Computed properties of MnPdPt2Ni2 (P2/m)

MnPdPt2Ni2 was modelled from MnFePt2Ni2 (P2/m; itself made from NiPt by substitution) by replacing Fe by Pd.

The geometry is from PBEsol (VASP, 500 eV cutoff) under symmetry constraints. Single-point runs followed with r2SCAN (VASP). Values from the machine-learned potential PET-OMat-S follow a separate relaxation.

Computing times, on virtual CPUs of a shared Intel Xeon server
Method | k-points | One run
PBEsol (VASP) | 8×7×7 | not given
r2SCAN (VASP) | 8×7×7 | not given
TM (VASP) | 8×7×7 | not given
PET-OMat-S | n/a | under 1 s on 1 CPU
PBEsol+DMFT (w2dynamics) | 14×8×6 | 12 min on 16 CPUs
One run is the wall time to compute the 12-atom cell from scratch, at fixed geometry with those k-points, plus any analysis of its bands, orbitals and charges, which differs between methods. DMFT's k-points and times are for primitive cells, which can have fewer atoms, and one run covers its bands and all the iterations of its loop.

The formation energy's elemental references include antiferromagnetic fcc Mn. The density of states is a broadened average over interpolated bands, and can be 20% or more from the value at the Fermi level itself. Bulk MnPdPt2Ni2 was computed with one antiparallel order, which can lower its symmetry. At its relaxed geometry under PBEsol, the parallel order ends about 135 meV per magnetic atom higher, and no other order was tried.

The crystal is monoclinic (P2/m). Its 12-atom cell in fractional coordinates:
a, b, c = 4.492, 5.376, 7.043 Å; α, β, γ = 67.56°, 91.38°, 90°
Mn 0.5 0 0
Mn 0.5 0.5 0
Pd 0 0.25 0
Pd 0 0.75 0
Ni 0.681 0.0854 0.3292
Ni 0.319 0.9146 0.6708
Ni 0.681 0.5854 0.3292
Ni 0.319 0.4146 0.6708
Pt 0.8078 0.6692 0.6615
Pt 0.1922 0.8308 0.3385
Pt 0.8078 0.1692 0.6615
Pt 0.1922 0.3308 0.3385

At 0 K, PET-OMat-S finds no imaginary vibration in a supercell of 48 atoms.

Property | PBEsol | PET-OMat-S | r2SCAN
Formation energy (eV/atom) | −0.111 | −0.132 | n/a
Volume per atom (Å³) | 13.10 | 13.72 | n/a
Bulk modulus (GPa) | n/a | 82 | n/a
Density of states within 0.4 eV of E_F (states/eV per atom) | 1.30 | n/a | 0.93

It has no band gap in PBEsol, and the states at the Fermi level are mainly Ni d and Pt d. Dynamical mean-field theory (PBEsol+DMFT in w2dynamics; U = 6 eV and J = 0.76 eV on Mn d; U = 8.5 eV and J = 0.93 eV on Ni d; U = 5.1 eV and J = 0.7 eV on Pd d) describes the paramagnet at 600 K. Such results depend on U and J. The paramagnet is a metal whose carriers scatter off the localised d electrons of Mn, so no mass enhancement is given. It has unscreened d moments of up to 3.8 μB.